Relaxed structures: TaPd

One point defect at a time was put into TaPd: Pd vacancy; Ta vacancy. The perfect cell has 32 atoms. Its lattice was held, and the atoms relaxed.

A neutral Pd vacancy in TaPd (P4/mmm), 32-atom cell, relaxed in r2SCAN:
{"group": "I4/mmm", "cell": {"a": 11.193, "c": 8.196}, "sites": [["Pd", "2b", 0, 0, 0.5], ["Pd", "4c", 0, 0.5, 0], ["Pd", "8h", 0.2498, 0.2498, 0], ["Pd", "8i", 0, 0.2497, 0], ["Pd", "8j", 0, 0.2492, 0.5], ["Ta", "16k", 0.1258, 0.3742, 0.25], ["Ta", "16m", 0.124, 0.124, 0.2452]]}

A neutral Pd vacancy in TaPd (P4/mmm), 32-atom cell, relaxed in PBEsol:
{"group": "I4/mmm", "cell": {"a": 11.137, "c": 8.134}, "sites": [["Pd", "2b", 0, 0, 0.5], ["Pd", "4c", 0, 0.5, 0], ["Pd", "8h", 0.25, 0.25, 0.5], ["Pd", "8i", 0, 0.2502, 0], ["Pd", "8j", 0, 0.2492, 0.5], ["Ta", "16k", 0.1258, 0.3742, 0.25], ["Ta", "16m", 0.124, 0.124, 0.245]]}

A neutral Ta vacancy in TaPd (P4/mmm), 32-atom cell, relaxed in r2SCAN:
{"group": "I4/mmm", "cell": {"a": 11.193, "c": 8.196}, "sites": [["Pd", "16k", 0.125, 0.375, 0.25], ["Pd", "16m", 0.1243, 0.1243, 0.2482], ["Ta", "2b", 0, 0, 0.5], ["Ta", "4c", 0, 0.5, 0], ["Ta", "8h", 0.2488, 0.2488, 0.5], ["Ta", "8i", 0, 0.2447, 0], ["Ta", "8j", 0, 0.2495, 0.5]]}

A neutral Ta vacancy in TaPd (P4/mmm), 32-atom cell, relaxed in PBEsol:
{"group": "I4/mmm", "cell": {"a": 11.137, "c": 8.134}, "sites": [["Pd", "16k", 0.125, 0.375, 0.25], ["Pd", "16m", 0.1243, 0.1243, 0.2489], ["Ta", "2b", 0, 0, 0.5], ["Ta", "4c", 0, 0.5, 0], ["Ta", "8h", 0.249, 0.249, 0.5], ["Ta", "8i", 0, 0.2443, 0], ["Ta", "8j", 0, 0.2498, 0.5]]}
